Relaxed structures: BaCu3Ga4

Biaxial strain was applied to BaCu3Ga4 in the (001) plane. Positive strain is tensile. Indices refer to the conventional cell of the ordered crystal (P4/mmm). The atoms and the rest of the lattice relaxed, so that the only stress is the imposed one.

BaCu3Ga4 (P4/mmm), +0.5% biaxial strain in the (001) plane, relaxed in PBE (VASP):
{"group": "P4/mmm", "cell": {"a": 4.355, "c": 8.217}, "sites": [["Ba", "1b", 0, 0, 0.5], ["Cu", "1a", 0, 0, 0], ["Cu", "2h", 0.5, 0.5, 0.3365], ["Ga", "4i", 0, 0.5, 0.1674]]}

BaCu3Ga4 (P4/mmm), +1% biaxial strain in the (001) plane, relaxed in PBE (VASP):
{"group": "P4/mmm", "cell": {"a": 4.377, "c": 8.181}, "sites": [["Ba", "1b", 0, 0, 0.5], ["Cu", "1a", 0, 0, 0], ["Cu", "2h", 0.5, 0.5, 0.3357], ["Ga", "4i", 0, 0.5, 0.1677]]}

BaCu3Ga4 (P4/mmm), +1.5% biaxial strain in the (001) plane, relaxed in PBE (VASP):
{"group": "P4/mmm", "cell": {"a": 4.398, "c": 8.146}, "sites": [["Ba", "1b", 0, 0, 0.5], ["Cu", "1a", 0, 0, 0], ["Cu", "2h", 0.5, 0.5, 0.3349], ["Ga", "4i", 0, 0.5, 0.1679]]}

BaCu3Ga4 (P4/mmm), +1.5% biaxial strain in the (001) plane, other dimensions held, relaxed in PBE (VASP):
{"group": "P4/mmm", "cell": {"a": 4.398, "c": 8.256}, "sites": [["Ba", "1b", 0, 0, 0.5], ["Cu", "1a", 0, 0, 0], ["Cu", "2h", 0.5, 0.5, 0.3344], ["Ga", "4i", 0, 0.5, 0.1671]]}
